Hg4ZnTe5 (I-4m2)

The starting structure is that of MgHg4Te5 (I-4m2), with Mg replaced by Zn.

The geometry is from PBE (VASP, 450 eV cutoff) under symmetry constraints. Values from the machine-learned potential MACE-MPA-0+D3(BJ) follow a separate relaxation.

Computing times, on virtual CPUs of a shared server
Method | k-points | One run
PBE (VASP) | 5×5×5 | 3.4 min on 1 CPU
MACE-MPA-0+D3(BJ) | n/a | under 1 s on 1 CPU
One run is the wall time to compute the 10-atom cell from scratch, at fixed geometry with those k-points, plus any analysis of its bands, orbitals and charges, which differs between methods.

Tetragonal, I-4m2 (No. 119), with a = 4.641 Å, c = 32.803 Å
Zn 2b (0, 0, 1/2)
Te 2c (0, 1/2, 1/4), 4f (1/2, 0, 0.1468), 4f (0, 1/2, 0.0435)
Hg 4e (0, 0, 0.0954), 4e (0, 0, 0.3016)

Zn has 4 Te at 2.72 Å; Hg has 4 Te at 2.87 to 2.88 Å.

Property | PBE | MACE-MPA-0+D3(BJ)
Formation energy (eV/atom) | −0.212 | −0.145
Volume per atom (Å³) | 35.33 | 33.91
Bulk modulus (GPa) | 36 | 41
Highest TO phonon at Γ (cm⁻¹) | 165 | 161

It has no band gap in PBE. The force field Stillinger-Weber disagrees on the highest TO phonon at Γ, giving 256 cm⁻¹.

At 0 K, PBE finds no imaginary vibration at the zone centre.